Crystal record: Pb6ZnSnSe3Te5 (Amm2)

This crystal was built from Pb6Sn2Se3Te5 (Amm2; itself made from Pb3SnTe4 by substitution) by replacing 50% of the Sn by Zn in an ordered pattern.

Structure relaxed by PBEsol in the program VASP. Relaxed separately: the machine-learned potential SevenNet-0.

Computing times, on virtual CPUs of a shared server
Method | k-points | One run
PBEsol (VASP) | 6×3×3 | 5.2 min on 8 CPUs
HSE06 (VASP) | 3×2×2 | 7.2 min on 12 CPUs
SevenNet-0 | n/a | under 1 s on 1 CPU
One run is the wall time to compute the 16-atom cell from scratch, at fixed geometry with those k-points, plus any analysis of its bands, orbitals and charges, which differs between methods.

A machine-learned potential finds that this structure, once disturbed, distorts and gains at least 16 meV per atom.

{"space_group": "Amm2 (No. 38)", "abc_angstrom": [4.385, 8.78, 24.917], "angles": [90, 90, 90], "sites": [["Se", "4e", 0.5, 0.2498, 0.2484], ["Se", "2a", 0, 0, 0.1156], ["Zn", "2a", 0, 0, 0.0123], ["Sn", "2a", 0, 0, 0.5014], ["Te", "2a", 0, 0, 0.8826], ["Te", "4e", 0.5, 0.2743, 0.4991], ["Te", "2a", 0, 0, 0.6229], ["Te", "2a", 0, 0, 0.3732], ["Pb", "4e", 0.5, 0.2379, 0.1264], ["Pb", "2a", 0, 0, 0.7539], ["Pb", "4e", 0.5, 0.2526, 0.3713], ["Pb", "2a", 0, 0, 0.2475]]}

Zn has 1 Se at 2.57 and 5 Te at 2.97 to 3.23 Å; Sn has 6 Te at 3.03 to 3.26 Å.

Property | Method and value
Formation energy (eV/atom) | PBEsol gives −0.366, SevenNet-0 gives −0.430
Volume per atom (Å³) | PBEsol gives 29.98, SevenNet-0 gives 31.68

It has no band gap in PBEsol. The tight-binding model GFN1-xTB disagrees on the volume per atom, giving 27.39 Å³.

At 0 K, SevenNet-0 finds it unstable, with imaginary vibration at the zone centre (down to 63i cm⁻¹).